Hf2Zn3Ga (Pmm2)

Hf2Zn3Ga was derived from Zr2Zn3Ga (Pmm2) by replacing Zr by Hf.

We optimised the atoms and lattice with plane-wave r2SCAN, keeping the symmetry. For comparison we relaxed it with PBEsol.

Computing times, on virtual CPUs of a shared Intel Xeon server
Method | k-points | One run
r2SCAN | 11×8×5 | 3.1 min on 1 CPU
PBEsol | 11×8×5 | 2.4 min on 1 CPU
r2SCAN+SOC | 11×8×5 | 3.8 min on 2 CPUs
HSE06 | 9×7×4 | 2.2 min on 4 CPUs
One run is the wall time to compute the 6-atom cell from scratch, at fixed geometry with those k-points, plus any analysis of its bands, orbitals and charges, which differs between methods.

The plasma energy is the unscreened one, from the bands' slopes on the Fermi surface, which was sampled on a fine grid of its own, and not on the k-mesh. It is not the plasmon's energy, which is shifted by transitions between bands. Among metals that have been measured, Drude fits to optical data mostly come within 10% of such values for simple and noble metals. They are up to about 40% lower for transition metals and their compounds, and lower still for strongly correlated ones. The mean over directions is a root mean square. Spin-orbit coupling can matter with Hf: in tests on metals with 5d elements, it lowered the plasma energy by 5% typically and 17% at most. The product ρλ of resistivity and mean free path follows from the Fermi surface alone, which was sampled on a fine grid of its own, and not on the k-mesh. It assumes one mean free path λ for all electrons, and gives neither ρ nor λ by itself. The smaller it is, the less resistivity a thin film's or wire's surfaces add. As a guide to real films it is rough: among metals that have been measured, fits to resistivity against thickness match it for some, and are larger for most, at times tenfold. The mean over directions is a harmonic one. Spin-orbit coupling can matter with Hf: in tests on W and Pt, it raised ρλ by 10 to 25%.

{"space_group": "Pmm2 (No. 25)", "abc_angstrom": [3.158, 4.265, 7.361], "angles": [90, 90, 90], "sites": [["Zn", "1c", 0.5, 0, 0.3356], ["Zn", "1c", 0.5, 0, 0.667], ["Zn", "1d", 0.5, 0.5, 0.8279], ["Ga", "1d", 0.5, 0.5, 0.1639], ["Hf", "1a", 0, 0, 0.9992], ["Hf", "1b", 0, 0.5, 0.4979]]}

At 0 K, PBEsol finds an imaginary vibration in a supercell of 144 atoms, which may only come from too few k-points.

Formation energy (eV/atom): r2SCAN gives −0.366, PBEsol gives −0.347
Volume per atom (Å³): r2SCAN gives 16.53, PBEsol gives 16.25
Drude plasma energy (mean over directions), in eV: r2SCAN gives 4.01, PBEsol gives 3.85
Resistivity times mean free path, ρλ (mean over directions), in 10⁻¹⁶ Ω m²: r2SCAN gives 16.2, PBEsol gives 15.9

It has no band gap in r2SCAN, and the states at the Fermi level are mainly Hf d. It has none in HSE06 either.